Ni2HfMnO6 (R3)

Ni2HfMnO6 was built from Ni2HfTiO6 (R3; itself made from NiTiO3 by substitution) by replacing Ti by Mn.

How was it computed?
The geometry is from PBE (VASP, 520 eV cutoff) under symmetry constraints. Values from the machine-learned potential PET-OMat-S follow a separate relaxation.

Computing times, on virtual CPUs of a shared server
Method | k-points | One run
PBE (VASP) | 8×8×8 | 4.1 min on 8 CPUs
PET-OMat-S | n/a | 1 s on 1 CPU
One run is the wall time to compute the 10-atom cell from scratch, at fixed geometry with those k-points, plus any analysis of its bands, orbitals and charges, which differs between methods.

PBE often misses the gap of magnetic compounds like this one. The formation energy's elemental references include antiferromagnetic fcc Mn. Bulk Ni2HfMnO6 was computed with parallel spins. At its relaxed geometry under PBE, the lower of two antiparallel starts ends about 385 meV per magnetic atom lower, so the moment, gap and stability given are not the ground state's.

Where are the atoms?
The crystal is trigonal (R3). Its primitive cell in JSON:
{"lattice_angstrom": [[2.5403, -1.4666, -4.5932], [-2.5403, -1.4666, -4.5932], [0.0, 2.9332, -4.5932]], "species": ["O", "O", "O", "O", "O", "O", "Mn", "Ni", "Ni", "Hf"], "fractional": [[0.9414, 0.2262, 0.5806], [0.5806, 0.9414, 0.2262], [0.2262, 0.5806, 0.9414], [0.0531, 0.7402, 0.4651], [0.4651, 0.0531, 0.7402], [0.7402, 0.4651, 0.0531], [0.8477, 0.8477, 0.8477], [0.6489, 0.6489, 0.6489], [0.3499, 0.3499, 0.3499], [0.147, 0.147, 0.147]]}

What does the calculation predict?
Method | Formation energy (eV/atom) | Spin moment per atom (μB) | Volume per atom (Å³) | Bulk modulus (GPa)
PBE | −1.699 | 0.41 | 10.27 | n/a
PET-OMat-S | n/a | n/a | 10.66 | 164

It has no band gap in PBE, and the states at the Fermi level are mainly Mn d and Ni d. Local-orbital RPBE in the program SIESTA disagrees on the band gap, giving 0.85 eV.

What is known of its stability?
At 0 K, PET-OMat-S finds no imaginary vibration in a supercell of 80 atoms.